Computed properties of MgCd2HgSTe3 (Pm)

This crystal was modelled from MgZn3STe3 (Pm; itself made from ZnTe by substitution) by replacing 33.3% of the Zn by Hg in an ordered pattern, then replacing Zn by Cd.

Structure relaxed by r2SCAN in the program VASP. Also run on that structure: the hybrid HSE06 (VASP). Relaxed separately: PBEsol (VASP).

Computing times, on virtual CPUs of a shared Intel Xeon server
Method | k-points | One run
r2SCAN (VASP) | 5×8×5 | not given
r2SCAN (GPAW) | 5×8×5 | 6 min on 8 CPUs
PBEsol (VASP) | 5×8×5 | not given
r2SCAN+rVV10 (VASP) | 5×8×5 | not given
MVS (VASP) | 5×8×5 | not given
M06-2X (VASP) | 3×5×3 | not given
HSE06 (VASP) | 3×5×3 | not given
One run is the wall time to compute the 8-atom cell from scratch, at fixed geometry with those k-points, plus any analysis of its bands, orbitals and charges, which differs between methods.

Spin-orbit coupling is left out of the properties listed below, though the crystal holds Hg and Te. The formation energy's elemental references include the S8 molecule.

The crystal is monoclinic, Pm (No. 6), with a = 7.752 Å, b = 4.530 Å, c = 7.776 Å, β = 108.8°. Its sites are Mg 1b (0.714, 1/2, 0.732); S 1b (0.378, 1/2, 0.629); Hg 1a (0.255, 0, 0.745); Cd 1b (0.263, 1/2, 0.280), 1a (0.761, 0, 0.248); Te 1a (0.380, 0, 0.129), 1a (0.868, 0, 0.627), 1b (0.881, 1/2, 0.110).

Property | r2SCAN | HSE06 | PBEsol
Band gap (eV) | 0.36 | 0.79 | 0.00
Formation energy (eV/atom) | −0.611 | n/a | −0.454
Volume per atom (Å³) | 32.32 | n/a | 31.53
Harmonic-mean electron mass (m_e) | 0.084 | n/a | n/a
Harmonic-mean hole mass (m_e) | 0.21 | n/a | n/a

In r2SCAN the gap is direct; the valence edge is mainly Te p. M06-2X typically makes a semiconductor's gap 2.3 eV too wide. The hybrid M06-2X in the program VASP disagrees on the band gap, giving 2.98 eV. MVS in the program VASP disagrees on the band gap, giving 1.21 eV.

At 0 K, the machine-learned potential PET-OMat-S finds no imaginary vibration in a supercell of 64 atoms.